Hexagonal Nb4InC2O from first principles

Nb4InC2O was built from Nb4InC2Se (P-6m2) by replacing Se by O.

The geometry is from r2SCAN (our DFT code, 500 eV cutoff) under symmetry constraints. Values from PBEsol (our DFT code) follow a separate relaxation.

Computing times, on virtual CPUs of a shared AMD EPYC server
Method | k-points | One run
r2SCAN (our DFT code) | 14×14×3 | 53 s on 1 CPU
PBEsol (our DFT code) | 14×14×3 | 32 s on 1 CPU
r2SCAN-L (VASP) | 14×14×3 | not given
rSCAN (VASP) | 14×14×3 | not given
HSE06 (our DFT code) | 11×11×3 | 40 s on 6 CPUs
One run is the wall time to compute the 8-atom cell from scratch, at fixed geometry with those k-points, plus any analysis of its bands, orbitals and charges, which differs between methods.

The formation energy's elemental references include diamond-cubic C. The resistivity is only the part that phonons cause in a perfect, ordered crystal, by the Boltzmann equation with harmonic phonons and no thermal expansion. In tests, half of 74 compounds measured 1.1 to 2 times r2SCAN's value, or 1.2 to 2.1 times PBEsol's, in part from their defects. A quarter measured more, carbides often several times as much, and a few about a third less than was computed. Oxides are less sure: in IrO₂, both functionals give only about a quarter of a clean crystal's value. The mean over directions is the inverse of the mean conductivity, and is near a polycrystal's value.

data_Nb4InC2O
_symmetry_space_group_name_H-M 'P-6m2'
_symmetry_Int_Tables_number 187
_cell_length_a 3.186
_cell_length_b 3.186
_cell_length_c 12.493
_cell_angle_alpha 90
_cell_angle_beta 90
_cell_angle_gamma 120
loop_
_atom_site_label
_atom_site_fract_x
_atom_site_fract_y
_atom_site_fract_z
C1 0.3333 0.6667 0.2868
O1 0 0 0.5
Nb1 0.6667 0.3333 0.3781
Nb2 0 0 0.1954
In1 0.6667 0.3333 0

At 0 K, r2SCAN finds no imaginary vibration in a supercell of 400 atoms.

Property | Method and value
Formation energy (eV/atom) | r2SCAN gives −0.927, PBEsol gives −0.880
Volume per atom (Å³) | r2SCAN gives 13.73, PBEsol gives 13.42
Resistivity from phonons at 300 K (mean over directions), in μΩ cm | r2SCAN gives 46.1, PBEsol gives 36.3
Bulk modulus (GPa) | PBEsol gives 199

It has no band gap in r2SCAN, and the states at the Fermi level are mainly Nb d. It has none in HSE06 either.